Relaxed structures: Ta3NbCo12

One point defect at a time was put into Ta3NbCo12: Ta-on-Co antisite (next to 8 Co, 1 Nb and 3 Ta); Ta vacancy (site 1 of 2). The perfect cell has 48 atoms. Its lattice was held, and the atoms relaxed.

Ta3NbCo12 (P-6m2), relaxed in r2SCAN:
{"group": "P-6m2", "cell": {"a": 5.116, "c": 8.23}, "sites": [["Co", "3j", 0.3154, 0.1577, 0], ["Co", "3k", 0.3158, 0.1579, 0.5], ["Co", "6n", 0.1579, 0.3158, 0.25], ["Nb", "1c", "1/3", "2/3", 0], ["Ta", "1d", "1/3", "2/3", 0.5], ["Ta", "2i", "2/3", "1/3", 0.25]]}

Ta3NbCo12 (P-6m2), relaxed in r2SCAN+rVV10:
{"group": "P-6m2", "cell": {"a": 5.101, "c": 8.207}, "sites": [["Co", "3j", 0.1577, 0.3155, 0], ["Co", "3k", 0.1579, 0.3159, 0.5], ["Co", "6n", 0.3159, 0.1579, 0.25], ["Nb", "1e", "2/3", "1/3", 0], ["Ta", "1f", "2/3", "1/3", 0.5], ["Ta", "2h", "1/3", "2/3", 0.2501]]}

A neutral Ta-on-Co antisite (next to 8 Co, 1 Nb and 3 Ta) in Ta3NbCo12 (P-6m2), 48-atom cell, relaxed in r2SCAN:
48
Lattice="0 0 8.2295 0 8.861 0 -7.6738 -4.4305 0" pbc="T T T"
Co -6.376 -0.734 0.02
Co -3.856 -0.734 0.02
Co -1.198 -0.691 0.012
Nb -2.548 1.478 0.015
Co -1.36 3.739 0.012
Nb -0.01 5.909 0.015
Nb -5.116 5.811 0.13
Co -5.116 -1.392 2.057
Co -6.318 0.709 2.058
Co -3.913 0.709 2.058
Co -1.218 0.693 2.057
Ta -5.116 2.931 2.058
Ta -0.016 2.942 2.058
Co -2.557 3.018 2.057
Co -6.493 5.103 2.055
Co -3.739 5.103 2.055
Co -1.34 5.123 2.057
Ta -2.542 7.372 2.058
Co -0.001 7.448 2.057
Ta -5.116 5.814 3.987
Co -7.666 -3.022 4.119
Co -6.375 -0.738 4.097
Co -3.857 -0.738 4.097
Co -1.2 -0.693 4.102
Co -5.116 1.371 4.136
Ta -2.548 1.477 4.099
Co -6.464 3.719 4.116
Co -3.768 3.719 4.116
Co -1.358 3.738 4.102
Co -2.565 5.839 4.119
Ta -0.01 5.908 4.099
Co -6.444 -3.683 6.169
Ta -5.116 -1.24 6.178
Co -1.203 0.705 6.171
Co -6.4 0.774 6.174
Co -3.831 0.774 6.174
Ta -0.167 2.943 6.172
Ta -5.116 2.983 6.172
Co -7.655 3.063 6.171
Co -2.577 3.063 6.171
Co -1.355 5.135 6.171
Co -3.788 5.178 6.169
Ta -2.391 7.373 6.172
Co -7.665 -3.023 8.223
Co -5.116 1.37 8.21
Co -6.466 3.721 8.226
Co -3.766 3.721 8.226
Co -2.566 5.838 8.223

A neutral Ta-on-Co antisite (next to 8 Co, 1 Nb and 3 Ta) in Ta3NbCo12 (P-6m2), 48-atom cell, relaxed in PBEsol:
48
Lattice="0 0 8.1958 0 8.8367 0 -7.6528 -4.4183 0" pbc="T T T"
Co -6.358 -0.733 0.02
Co -3.846 -0.733 0.02
Co -1.196 -0.688 0.012
Nb -2.541 1.476 0.014
Co -1.355 3.731 0.012
Nb -0.01 5.894 0.014
Nb -5.102 5.799 0.136
Co -5.102 -1.388 2.047
Co -6.304 0.708 2.049
Co -3.9 0.708 2.049
Co -1.218 0.693 2.047
Ta -5.102 2.924 2.049
Ta -0.016 2.935 2.049
Co -2.549 3.008 2.048
Co -6.478 5.088 2.046
Co -3.726 5.088 2.046
Co -1.333 5.112 2.047
Ta -2.535 7.354 2.049
Co -0.001 7.426 2.048
Ta -5.102 5.801 3.964
Co -7.645 -3.013 4.101
Co -6.356 -0.737 4.081
Co -3.847 -0.737 4.081
Co -1.197 -0.689 4.085
Co -5.102 1.367 4.119
Ta -2.541 1.475 4.085
Co -6.446 3.709 4.1
Co -3.758 3.709 4.1
Co -1.354 3.729 4.085
Co -2.559 5.824 4.101
Ta -0.01 5.893 4.085
Co -6.425 -3.667 6.145
Co -1.199 0.702 6.147
Ta -0.165 2.935 6.147
Ta -5.102 2.971 6.147
Co -7.632 3.053 6.147
Co -2.572 3.053 6.147
Co -1.352 5.121 6.147
Co -3.779 5.169 6.145
Ta -2.386 7.353 6.147
Ta -5.102 -1.265 6.153
Co -6.382 0.769 6.15
Co -3.822 0.769 6.15
Co -7.643 -3.014 8.191
Co -5.102 1.367 8.176
Co -6.447 3.712 8.193
Co -3.757 3.712 8.193
Co -2.56 5.823 8.191

A neutral Ta-on-Co antisite (next to 8 Co, 1 Nb and 3 Ta) in Ta3NbCo12 (P-6m2), 48-atom cell, relaxed in r2SCAN+rVV10:
48
Lattice="0 0 8.2072 0 8.8357 0 -7.6519 -4.4178 0" pbc="T T T"
Co -6.358 -0.732 0.021
Co -3.845 -0.732 0.021
Co -1.195 -0.689 0.012
Nb -2.54 1.474 0.015
Co -1.356 3.729 0.012
Nb -0.01 5.892 0.015
Nb -5.101 5.796 0.129
Co -6.474 5.088 2.05
Co -3.728 5.088 2.05
Co -5.101 -1.389 2.051
Co -6.301 0.707 2.053
Co -3.901 0.707 2.053
Co -1.215 0.691 2.051
Ta -5.101 2.923 2.053
Ta -0.016 2.934 2.053
Co -2.55 3.009 2.052
Co -1.336 5.109 2.051
Ta -2.534 7.351 2.053
Co 0 7.427 2.052
Ta -5.101 5.798 3.977
Co -7.644 -3.013 4.108
Co -6.356 -0.736 4.086
Co -3.846 -0.736 4.086
Co -1.197 -0.69 4.091
Co -5.101 1.367 4.124
Ta -2.54 1.473 4.088
Co -6.445 3.708 4.105
Co -3.757 3.708 4.105
Co -1.354 3.727 4.091
Co -2.559 5.822 4.108
Ta -0.01 5.891 4.088
Co -6.425 -3.673 6.152
Ta -5.101 -1.24 6.161
Co -1.2 0.703 6.154
Co -6.383 0.772 6.157
Co -3.819 0.772 6.157
Ta -0.165 2.934 6.155
Ta -5.101 2.973 6.155
Co -7.633 3.054 6.154
Co -2.57 3.054 6.154
Co -1.351 5.12 6.154
Co -3.777 5.163 6.152
Ta -2.385 7.352 6.155
Co -7.643 -3.014 8.201
Co -5.101 1.366 8.188
Co -6.447 3.71 8.204
Co -3.756 3.71 8.204
Co -2.559 5.822 8.201

A neutral Ta vacancy (site 1 of 2) in Ta3NbCo12 (P-6m2), 48-atom cell, spin-polarized, relaxed in r2SCAN:
{"group": "P31m", "cell": {"a": 8.861, "c": 8.23}, "sites": [["Co", "3c", 0, 0.1646, 0.4897], ["Co", "3c", 0, 0.1647, 0.0106], ["Co", "3c", 0, 0.4847, 0.2501], ["Co", "3c", 0, 0.4881, 0.7501], ["Co", "6d", 0.1554, 0.3127, 0.2501], ["Co", "6d", 0.1579, 0.33, 0.75], ["Co", "6d", 0.16, 0.489, 0.0012], ["Co", "6d", 0.1602, 0.4892, 0.4988], ["Nb", "3c", 0, 0.659, 0.9909], ["Ta", "1a", 0, 0, 0.7499], ["Ta", "2b", "1/3", "2/3", 0.2502], ["Ta", "2b", "1/3", "2/3", 0.7498], ["Ta", "3c", 0, 0.6592, 0.5085]]}

A neutral Ta vacancy (site 1 of 2) in Ta3NbCo12 (P-6m2), 48-atom cell, spin-polarized, relaxed in PBEsol:
{"group": "P31m", "cell": {"a": 8.837, "c": 8.196}, "sites": [["Co", "3c", 0, 0.5102, 0.2499], ["Co", "3c", 0, 0.5121, 0.7501], ["Co", "3c", 0, 0.8362, 0.9917], ["Co", "3c", 0, 0.8363, 0.5084], ["Co", "6d", 0.1559, 0.8297, 0.7501], ["Co", "6d", 0.1566, 0.8261, 0.25], ["Co", "6d", 0.1572, 0.668, 0.9995], ["Co", "6d", 0.1575, 0.6681, 0.5005], ["Nb", "3c", 0, 0.3364, 0.9999], ["Ta", "1a", 0, 0, 0.25], ["Ta", "2b", "1/3", "2/3", 0.2499], ["Ta", "2b", "1/3", "2/3", 0.7501], ["Ta", "3c", 0, 0.3363, 0.4999]]}

A neutral Ta vacancy (site 1 of 2) in Ta3NbCo12 (P-6m2), 48-atom cell, spin-polarized, relaxed in r2SCAN+rVV10:
{"group": "P31m", "cell": {"a": 8.836, "c": 8.207}, "sites": [["Co", "3c", 0, 0.5118, 0.7501], ["Co", "3c", 0, 0.5154, 0.2501], ["Co", "3c", 0, 0.8354, 0.0109], ["Co", "3c", 0, 0.8355, 0.4894], ["Co", "6d", 0.1554, 0.8425, 0.2501], ["Co", "6d", 0.1579, 0.8279, 0.75], ["Co", "6d", 0.1599, 0.671, 0.0012], ["Co", "6d", 0.1601, 0.671, 0.4988], ["Nb", "3c", 0, 0.341, 0.9911], ["Ta", "1a", 0, 0, 0.75], ["Ta", "2b", "1/3", "2/3", 0.2502], ["Ta", "2b", "1/3", "2/3", 0.7498], ["Ta", "3c", 0, 0.3407, 0.5083]]}
